Computed properties of NaCrMn3O8 (P-1)

NaCrMn3O8 was modelled from LiCrMn3O8 (C2/m) by replacing Li by Na.

How was it computed?
The geometry is from PBEsol (VASP, 520 eV cutoff) under symmetry constraints. Single-point runs followed with r2SCAN (VASP). Values from the machine-learned potential PET-OMat-S follow a separate relaxation.

Computing times, on virtual CPUs of a shared server
Method | k-points | One run
PBEsol (VASP) | 6×6×5 | 4.3 min on 8 CPUs
r2SCAN (VASP) | 6×6×5 | 9.9 min on 8 CPUs
HSE06 (VASP) | 3×3×3 | 18 min on 16 CPUs
PET-OMat-S | n/a | under 1 s on 1 CPU
One run is the wall time to compute the 13-atom cell from scratch, at fixed geometry with those k-points, plus any analysis of its bands, orbitals and charges, which differs between methods.

The relaxed crystal lies within 0.1 Å of the higher symmetry C2/m. In a test of crystals so near a higher symmetry, about one in twenty had stopped over 1 meV per atom short of its minimum. The formation energy's elemental references include antiferromagnetic fcc Mn. Bulk NaCrMn3O8 was computed with one antiparallel order, which can lower its symmetry. At its relaxed geometry under PBEsol, the parallel order ends about 50 meV per magnetic atom higher, and no other order was tried.

Where are the atoms?
data_NaCrMn3O8
_symmetry_space_group_name_H-M 'P-1'
_symmetry_Int_Tables_number 2
_cell_length_a 5.627
_cell_length_b 5.637
_cell_length_c 6.586
_cell_angle_alpha 64.88
_cell_angle_beta 65.15
_cell_angle_gamma 60.67
loop_
_atom_site_label
_atom_site_fract_x
_atom_site_fract_y
_atom_site_fract_z
Na1 0 0.5 0.5
O1 0.2822 0.7691 0.1745
O2 0.2264 0.2303 0.8259
O3 0.2749 0.2748 0.1743
O4 0.7727 0.2824 0.1708
Cr1 0 0 0
Mn1 0.5 0 0
Mn2 0.5 0.5 0
Mn3 0 0.5 0

Na has 6 O at 2.48 to 2.49 Å; Mn has 6 O at 1.89 to 1.92 Å; Cr has 6 O at 1.94 Å.

What does the calculation predict?
Property | Method and value
Band gap (eV) | PBEsol gives 0.00, r2SCAN gives 0.65
Formation energy (eV/atom) | PBEsol gives −1.855
Volume per atom (Å³) | PBEsol gives 12.22, PET-OMat-S gives 13.21
Bulk modulus (GPa) | PET-OMat-S gives 53

It has no band gap in PBEsol.

What is known of its stability?
At 0 K, PET-OMat-S finds it unstable, with imaginary vibration at the zone centre (down to 60i cm⁻¹).